Relaxed structures: KTaO3

In KTaO3, every K atom was replaced by Rb or Cs. Each began in the structure of KTaO3, and the atoms and the lattice relaxed within its symmetry.

KTaO3 (R-3), relaxed in LDA (Quantum ESPRESSO):
{"group": "R-3", "cell": {"a": 5.386, "c": 17.24}, "sites": [["K", "6c", 0, 0, 0.1387], ["O", "18f", 0.0086, 0.5849, 0.9334], ["Ta", "6c", 0, 0, 0.3424]]}

RbTaO3 (R-3), relaxed in PBEsol (our DFT code):
{"group": "R-3", "cell": {"a": 5.467, "c": 18.658}, "sites": [["O", "18f", 0.0057, 0.5669, 0.9373], ["Rb", "6c", 0, 0, 0.1351], ["Ta", "6c", 0, 0, 0.3401]]}

RbTaO3 (R-3), relaxed in r2SCAN (our DFT code):
{"group": "R-3", "cell": {"a": 5.479, "c": 18.827}, "sites": [["O", "18f", 0.0051, 0.4379, 0.938], ["Rb", "6c", 0, 0, 0.1358], ["Ta", "6c", 0, 0, 0.3402]]}

RbTaO3 (R-3), relaxed in LDA (Quantum ESPRESSO):
{"group": "R-3", "cell": {"a": 5.423, "c": 18.184}, "sites": [["O", "18f", 0.0067, 0.5683, 0.9359], ["Rb", "6c", 0, 0, 0.1362], ["Ta", "6c", 0, 0, 0.3402]]}

CsTaO3 (R-3), relaxed in PBEsol (our DFT code):
{"group": "R-3", "cell": {"a": 5.501, "c": 20.216}, "sites": [["Cs", "6c", 0, 0, 0.1278], ["O", "18f", 0.0037, 0.5507, 0.9415], ["Ta", "6c", 0, 0, 0.3378]]}

CsTaO3 (R-3), relaxed in r2SCAN (our DFT code):
{"group": "R-3", "cell": {"a": 5.518, "c": 20.611}, "sites": [["Cs", "6c", 0, 0, 0.1272], ["O", "18f", 0.003, 0.5496, 0.9428], ["Ta", "6c", 0, 0, 0.3375]]}

CsTaO3 (R-3), relaxed in LDA (Quantum ESPRESSO) (doubtful: it relaxed to a cell whose proportions differ from the given one's by over 8%):
{"group": "R-3", "cell": {"a": 5.464, "c": 19.412}, "sites": [["Cs", "6c", 0, 0, 0.1303], ["O", "18f", 0.0047, 0.5485, 0.9392], ["Ta", "6c", 0, 0, 0.3382]]}

RbTaO3 (R-3), held on the lattice of KTaO3, relaxed in HSE06 (our DFT code):
{"group": "R-3", "cell": {"a": 5.437, "c": 17.982}, "sites": [["O", "18f", 0.0057, 0.4404, 0.9354], ["Rb", "6c", 0, 0, 0.1355], ["Ta", "6c", 0, 0, 0.3405]]}

RbTaO3 (R-3), held on the lattice of KTaO3, relaxed in PBEsol (our DFT code):
{"group": "R-3", "cell": {"a": 5.431, "c": 17.705}, "sites": [["O", "18f", 0.0067, 0.4465, 0.9336], ["Rb", "6c", 0, 0, 0.1339], ["Ta", "6c", 0, 0, 0.341]]}

RbTaO3 (R-3), held on the lattice of KTaO3, relaxed in r2SCAN (our DFT code):
{"group": "R-3", "cell": {"a": 5.44, "c": 17.806}, "sites": [["O", "18f", 0.0061, 0.5593, 0.9341], ["Rb", "6c", 0, 0, 0.1342], ["Ta", "6c", 0, 0, 0.341]]}

RbTaO3 (R-3), held on the lattice of KTaO3, relaxed in LDA (Quantum ESPRESSO):
{"group": "R-3", "cell": {"a": 5.386, "c": 17.241}, "sites": [["O", "18f", 0.0076, 0.5585, 0.9319], ["Rb", "6c", 0, 0, 0.1331], ["Ta", "6c", 0, 0, 0.341]]}
